Relaxed structures: SrCa2Zn2Si2

One point defect at a time was put into SrCa2Zn2Si2: Sr-on-Ca antisite; Zn vacancy; Ca interstitial. The perfect cell has 28 atoms. Its lattice was held, and the atoms relaxed.

A neutral Sr-on-Ca antisite in SrCa2Zn2Si2 (R-3m), 28-atom cell, relaxed in r2SCAN:
{"group": "R3m", "cell": {"a": 8.405, "c": 36.139}, "sites": [["Ca", "3a", 0, 0, 0.1195], ["Ca", "9b", 0.0052, 0.5026, 0.1178], ["Ca", "9b", 0.1667, 0.3334, 0.215], ["Si", "3a", 0, 0, 0.2704], ["Si", "3a", 0, 0, 0.7306], ["Si", "9b", 0.0005, 0.5002, 0.7295], ["Si", "9b", 0.0007, 0.5003, 0.2704], ["Sr", "3a", 0, 0, 0.0001], ["Sr", "3a", 0, 0, 0.8765], ["Sr", "9b", 0.167, 0.334, 0.3336], ["Zn", "3a", 0, 0, 0.3972], ["Zn", "3a", 0, 0, 0.6033], ["Zn", "9b", 0.1668, 0.3335, 0.7316], ["Zn", "9b", 0.1668, 0.3336, 0.9362]]}

A neutral Sr-on-Ca antisite in SrCa2Zn2Si2 (R-3m), 28-atom cell, relaxed in PBEsol:
{"group": "R3m", "cell": {"a": 8.347, "c": 35.537}, "sites": [["Ca", "3a", 0, 0, 0.8804], ["Ca", "9b", 0.0001, 0.5001, 0.1186], ["Ca", "9b", 0.1695, 0.3391, 0.2152], ["Si", "3a", 0, 0, 0.269], ["Si", "3a", 0, 0, 0.7296], ["Si", "9b", 0.1669, 0.3339, 0.6037], ["Si", "9b", 0.167, 0.3339, 0.0631], ["Sr", "3a", 0, 0, 0.1237], ["Sr", "3a", 0, 0, 0.9999], ["Sr", "9b", 0.0009, 0.5004, 0.9997], ["Zn", "3a", 0, 0, 0.3966], ["Zn", "3a", 0, 0, 0.6031], ["Zn", "9b", 0.0001, 0.5001, 0.6019], ["Zn", "9b", 0.0003, 0.5001, 0.3969]]}

A neutral Zn vacancy in SrCa2Zn2Si2 (R-3m), 28-atom cell, relaxed in r2SCAN:
{"group": "R3m", "cell": {"a": 8.405, "c": 36.139}, "sites": [["Ca", "3a", 0, 0, 0.1185], ["Ca", "3a", 0, 0, 0.8818], ["Ca", "9b", 0.0027, 0.5014, 0.1181], ["Ca", "9b", 0.1751, 0.3502, 0.2176], ["Si", "3a", 0, 0, 0.2694], ["Si", "3a", 0, 0, 0.7299], ["Si", "9b", 0.1669, 0.3338, 0.0629], ["Si", "9b", 0.1673, 0.3346, 0.6033], ["Sr", "3a", 0, 0, 0], ["Sr", "9b", 0.1702, 0.3404, 0.3319], ["Zn", "3a", 0, 0, 0.3964], ["Zn", "9b", 0.0001, 0.5001, 0.3976], ["Zn", "9b", 0.0034, 0.5017, 0.6026]]}

A neutral Zn vacancy in SrCa2Zn2Si2 (R-3m), 28-atom cell, relaxed in PBEsol:
{"group": "R3m", "cell": {"a": 8.347, "c": 35.537}, "sites": [["Ca", "3a", 0, 0, 0.3812], ["Ca", "3a", 0, 0, 0.6184], ["Ca", "9b", 0.0166, 0.5083, 0.6163], ["Ca", "9b", 0.1683, 0.3366, 0.7149], ["Si", "3a", 0, 0, 0.231], ["Si", "3a", 0, 0, 0.7696], ["Si", "9b", 0.0004, 0.5002, 0.7703], ["Si", "9b", 0.1672, 0.3343, 0.5634], ["Sr", "3a", 0, 0, 0.5001], ["Sr", "9b", 0.0067, 0.5033, 0.5013], ["Zn", "3a", 0, 0, 0.1039], ["Zn", "9b", 0.1668, 0.3335, 0.4359], ["Zn", "9b", 0.1682, 0.3363, 0.2307]]}

A neutral Ca interstitial in SrCa2Zn2Si2 (R-3m), 28-atom cell, relaxed in r2SCAN:
29
Lattice="8.405 0 0 -4.2025 -7.2789 0 4.2025 2.4263 -12.0465" pbc="T T T"
Zn 8.424 -2.437 -10.086
Si 2.124 -3.653 -10.008
Si 6.361 -3.677 -9.995
Zn 4.223 -2.37 -9.998
Si 8.467 -0.031 -9.995
Zn 6.265 1.167 -9.998
Ca 3.004 0.692 -9.819
Ca 4.308 -4.913 -8.084
Ca 6.457 -1.302 -8.085
Ca 0.176 -4.448 -7.74
Ca 1.839 -1.567 -7.74
Si 4.13 0.042 -7.21
Zn 2.229 1.139 -6.274
Ca 6.353 -3.632 -4.521
Ca 8.424 -0.046 -4.521
Ca 2.126 -3.654 -4.442
Ca 4.316 -0.066 -4.366
Zn -2.05 -6.096 -2.712
Si 4.239 -4.874 -2.555
Zn 2.152 -6.086 -2.541
Si 0.055 -4.887 -2.516
Zn 0.054 -2.458 -2.475
Zn 4.245 -2.46 -2.541
Si 2.158 -1.244 -2.516
Si 6.371 -1.252 -2.434
Sr 4.332 -7.163 -0.374
Sr 6.269 -3.81 -0.374
Sr 2.124 -3.653 -0.211
Sr 4.291 -0.051 -0.18

A neutral Ca interstitial in SrCa2Zn2Si2 (R-3m), 28-atom cell, relaxed in PBEsol:
29
Lattice="8.3469 0 0 -4.1735 -7.2286 0 4.1735 2.4095 -11.8456" pbc="T T T"
Zn 8.368 -2.422 -9.925
Si 2.112 -3.629 -9.829
Si 6.276 -3.605 -9.814
Si 8.346 -0.018 -9.814
Zn 4.184 -2.199 -9.695
Ca 2.849 0.765 -9.723
Zn 6.084 1.09 -9.695
Ca 4.241 -4.858 -7.939
Ca 6.549 -1.372 -7.818
Ca 0.172 -4.428 -7.618
Ca 1.834 -1.55 -7.618
Si 4.193 -0.011 -7.294
Zn 2.254 1.108 -6.254
Ca 6.332 -3.63 -4.453
Ca 8.396 -0.055 -4.453
Ca 2.115 -3.63 -4.369
Ca 4.309 -0.078 -4.382
Zn -2.013 -6.066 -2.665
Zn 2.142 -6.057 -2.5
Si 0.065 -4.861 -2.49
Si 4.223 -4.848 -2.535
Zn 4.229 -2.441 -2.5
Si 2.156 -1.24 -2.49
Zn 0.058 -2.443 -2.415
Si 6.329 -1.244 -2.381
Sr 4.32 -7.109 -0.363
Sr 6.23 -3.801 -0.363
Sr 2.109 -3.627 -0.204
Sr 4.223 -0.029 -0.14
